Relaxed structures: Ag2CeYSe4

Films of Ag2CeYSe4 with (100) faces were cut to different thicknesses. Each has the bulk's composition, and bare surfaces. Indices refer to the conventional cell of the ordered crystal (C2/m). The in-plane lattice was held at the bulk's, and all atoms relaxed.

The (100) surface of Ag2CeYSe4 (C2/m), 12.3 Å film, spin-polarized, relaxed in PBEsol:
16
Lattice="4.198 0 0 0 7.2599 0 0 0 24.8972" pbc="T T F"
Ag 2.099 1.253 7.219
Se 0 7.139 7.673
Se 2.099 3.718 7.791
Y 2.099 6.029 9.308
Ce 0 2.457 9.435
Se 0 4.974 10.926
Se 2.099 1.093 10.993
Ag 2.099 3.611 12.158
Ag 0 0.105 12.739
Se 0 2.623 13.904
Se 2.099 6.002 13.971
Ce 2.099 1.259 15.463
Y 0 4.947 15.589
Se 0 7.258 17.106
Se 2.099 3.837 17.224
Ag 0 2.463 17.678

The (100) surface of Ag2CeYSe4 (C2/m), 18.5 Å film, spin-polarized, relaxed in PBEsol:
24
Lattice="4.198 0 0 0 7.2599 0 0 0 31.0554" pbc="T T F"
Ag 2.099 1.254 7.22
Se 0 7.137 7.675
Se 2.099 3.724 7.785
Y 2.099 6.032 9.314
Ce 0 2.46 9.424
Se 0 4.966 10.932
Se 2.099 1.105 10.982
Ag 2.099 3.614 12.186
Ag 0 0.085 12.717
Se 0 2.562 13.919
Se 2.099 6.027 13.964
Ce 2.099 1.267 15.528
Y 0 4.897 15.528
Se 2.099 3.768 17.091
Se 0 7.232 17.137
Ag 0 2.45 18.338
Ag 2.099 6.181 18.869
Se 2.099 1.429 20.073
Se 0 4.829 20.123
Ce 0 0.075 21.632
Y 2.099 3.763 21.741
Se 2.099 6.071 23.27
Se 0 2.658 23.381
Ag 2.099 1.28 23.835
